Tetragonal MoFePtNi from first principles

The starting structure is a calculated one from the Alexandria database (agm005181724).

How was it computed?
Structure relaxed by r2SCAN in our DFT code. Also run on that structure: the hybrid HSE12s (our DFT code). Relaxed separately: PBEsol (our DFT code) and the machine-learned potential MACE-MPA-0.

Computing times, on virtual CPUs of a shared AMD EPYC server
Method | k-points | One run
r2SCAN (our DFT code) | 14×14×14 | 1.8 min on 2 CPUs
r2SCAN (VASP) | 14×14×14 | not given
PBEsol (our DFT code) | 14×14×14 | 1.7 min on 1 CPU
r2SCAN (our DFT code, second run) | 14×14×14 | 1.9 min on 1 CPU
HSE12s (our DFT code) | 13×13×13 | 89 s on 16 CPUs
MACE-MPA-0 | n/a | under 1 s on 1 CPU
PBEsol+DMFT (w2dynamics) | 10×10×10 | not given
One run is the wall time to compute the 4-atom cell from scratch, at fixed geometry with those k-points, plus any analysis of its bands, orbitals and charges, which differs between methods. DMFT's k-points and times are for primitive cells, which can have fewer atoms, and one run covers its bands and all the iterations of its loop.

r2SCAN tends to overstate a metal's moments. The Fermi velocity is from interpolated bands, which at times puts it 10 to 20% too low. HSE12s tends to make a metal's bands too wide and its moments too large, so a GGA is often nearer to measurement. HSE12s is a refit of the screened hybrid HSE06, with more exact exchange of half the range. The density of states is a broadened average over interpolated bands, and can be 20% or more from the value at the Fermi level itself. Bulk MoFePtNi was computed with parallel spins. At its relaxed geometry under PBEsol, the lower of two antiparallel starts ends about 75 meV per magnetic atom higher, and no other order was tried. That test may not hold for r2SCAN, which finds much larger moments.

Where are the atoms?
The crystal is tetragonal, I-4m2 (No. 119), with a = 3.675 Å, c = 7.842 Å. Its sites are Fe 2b (0, 0, 1/2); Ni 2d (1/2, 0, 1/4); Mo 2a (0, 0, 0); Pt 2c (0, 1/2, 1/4).

What is known of its stability?
At 0 K, PBEsol finds no imaginary vibration at the zone centre.

What does the calculation predict?
Formation energy (eV/atom): PBEsol gives −0.154, MACE-MPA-0 gives −0.150
Spin moment per atom (μB): HSE12s gives 0.93, PBEsol gives 0.48
Volume per atom (Å³): PBEsol gives 12.79, MACE-MPA-0 gives 13.39
Bulk modulus (GPa): PBEsol gives 256, MACE-MPA-0 gives 238
Density of states at E_F (states/eV per atom): HSE12s gives 0.55, PBEsol gives 0.97
Shear modulus (GPa): PBEsol gives 111, MACE-MPA-0 gives 104
Highest phonon at Γ (cm⁻¹): PBEsol gives 255, MACE-MPA-0 gives 218
Mean Fermi velocity (10⁵ m/s): PBEsol gives 2.8

The hybrid HSE06 in our DFT code has no result, as its electronic state failed the program's own checks. Dynamical mean-field theory (PBEsol+DMFT in w2dynamics; U = 6.6 eV and J = 0.82 eV on Fe d; U = 3.2 eV and J = 0.53 eV on Mo d; U = 8.5 eV and J = 0.93 eV on Ni d) describes the paramagnet at 600 K. Such results depend on U and J. The paramagnet is a metal whose quasiparticles are damped, so its mass enhancement is rough. It has a mass enhancement of 2.7 and unscreened d moments of up to 1.6 μB.